Relaxed structures: HfTi3O8

The amount of F in HfTi3O8 was varied, by putting it in place of one O atom (site 2 of 4) in cells of 24 and 12 atoms. In each cell the atoms and the lattice relaxed.

F substituting for O (site 2 of 4) in HfTi3O8 (P2/m), 6.25% F, spin-polarized, relaxed in PBE (Quantum ESPRESSO):
24
Lattice="3.0698 -4.7113 -0.0235 3.0698 4.7113 0.0235 3.0698 0.0239 9.4006" pbc="T T T"
Ti 1.406 0.051 0.055
Ti 4.733 0.051 0.055
O 3.07 0.94 0.893
O 3.07 -3.76 0.97
O 1.574 -1.409 1.372
O 4.566 -1.409 1.372
Ti 3.07 -2.195 2.232
Ti 3.07 2.201 2.289
O 4.642 -3.22 3.177
O 4.567 1.491 3.201
O 3.07 -0.973 3.746
O 6.14 -0.933 3.708
Hf 4.635 -0.002 4.676
Hf 7.644 -0.002 4.676
O 3.07 0.957 5.69
O 6.14 0.993 5.675
O 4.646 -1.467 6.212
O 4.564 3.245 6.235
Ti 6.14 -2.375 6.916
Ti 6.14 2.29 7.242
O 4.617 1.446 8.024
O 7.662 1.446 8.024
F 6.14 -0.916 8.481
O 6.14 3.813 8.488

F substituting for O (site 2 of 4) in HfTi3O8 (P2/m), 12.5% F, spin-polarized, relaxed in PBE (Quantum ESPRESSO):
12
Lattice="-3.0543 0 0 0 -4.7479 -0.0789 0 0.1346 9.4678" pbc="T T T"
Ti -1.527 -4.628 0.048
O 0 -3.771 0.889
O -1.527 -1.397 1.356
Ti 0 -2.322 2.269
O -1.527 -3.196 3.17
O 0 -0.904 3.738
Hf -1.527 0.021 4.692
O 0 -3.712 5.639
O -1.527 -1.399 6.236
Ti 0 -2.419 7.002
O -1.527 -3.222 8.013
F 0 -0.799 8.549
